Relaxed structures: MgSn2O3

Films of MgSn2O3 with (010) faces were cut to different thicknesses. Each has the bulk's composition, and bare surfaces. Indices refer to the conventional cell of the ordered crystal (P21/m). The in-plane lattice was held at the bulk's, and all atoms relaxed.

MgSn2O3 (P21/m), relaxed in PBE (GPAW):
{"group": "P2_1/m", "cell": {"a": 6.447, "b": 3.978, "c": 8.833, "beta": 93.96}, "sites": [["Mg", "2e", 0.4315, 0.75, 0.1002], ["O", "2e", 0.0919, 0.25, 0.4274], ["O", "2e", 0.2136, 0.75, 0.2492], ["O", "2e", 0.3777, 0.25, 0.0698], ["Sn", "2e", 0.0769, 0.25, 0.1735], ["Sn", "2e", 0.2306, 0.75, 0.4956]]}

The (010) surface of MgSn2O3 (P21/m), 4.0 Å film, relaxed in PBE (GPAW):
12
Lattice="8.8264 0.2865 0 -0.6608 6.4125 0 0 0 14.9982" pbc="T T F"
Sn 3.148 0.106 6.312
Sn 5.353 3.375 6.31
O 1.319 0.099 7.213
O 7.18 3.392 7.208
Mg -0.164 1.602 7.485
O 4.261 1.74 7.456
O 3.905 4.958 7.543
Mg 8.329 5.097 7.513
O 0.985 3.307 7.79
O 6.847 6.6 7.785
Sn 2.813 3.324 8.688
Sn 5.018 6.593 8.687

The (010) surface of MgSn2O3 (P21/m), 6.0 Å film, relaxed in PBE (GPAW):
18
Lattice="8.8264 0.2865 0 -0.6608 6.4125 0 0 0 16.9964" pbc="T T F"
Sn 6.826 6.056 6.422
Sn 4.155 1.677 6.478
O 7.685 4.114 6.528
O 4.666 6.203 6.523
O 2.018 1.556 6.612
Mg 0.314 2.518 6.591
Sn 1.59 0.512 8.498
O 3.909 0.961 8.498
O -0.021 2.089 8.498
Mg 7.453 3.867 8.498
Sn 4.174 5.33 8.498
O 6.395 5.567 8.498
O 2.018 1.556 10.384
Mg 0.314 2.518 10.406
Sn 4.155 1.677 10.519
O 7.685 4.114 10.468
O 4.666 6.203 10.473
Sn 6.826 6.056 10.574

The (010) surface of MgSn2O3 (P21/m), 8.0 Å film, relaxed in PBE (GPAW):
24
Lattice="8.8264 0.2865 0 -0.6608 6.4125 0 0 0 18.9946" pbc="T T F"
O 4.534 6.064 6.447
O 1.981 1.503 6.494
Sn 4.115 1.59 6.509
Sn 6.714 6.027 6.47
Mg 0.42 2.67 6.593
O 7.723 4.164 6.56
Sn 4.004 5.144 8.348
Sn 1.492 0.484 8.39
O 3.74 0.754 8.461
O 0.235 2.318 8.531
O 6.168 5.407 8.507
Mg 7.568 3.974 8.551
Mg 0.598 2.725 10.444
O 1.997 1.292 10.488
O 7.93 4.381 10.463
O 4.426 5.945 10.534
Sn 4.162 1.555 10.647
Sn 6.673 6.215 10.604
O 0.443 2.535 12.434
Mg 7.745 4.029 12.402
O 3.631 0.635 12.548
Sn 1.451 0.672 12.525
Sn 4.051 5.109 12.486
O 6.184 5.196 12.501
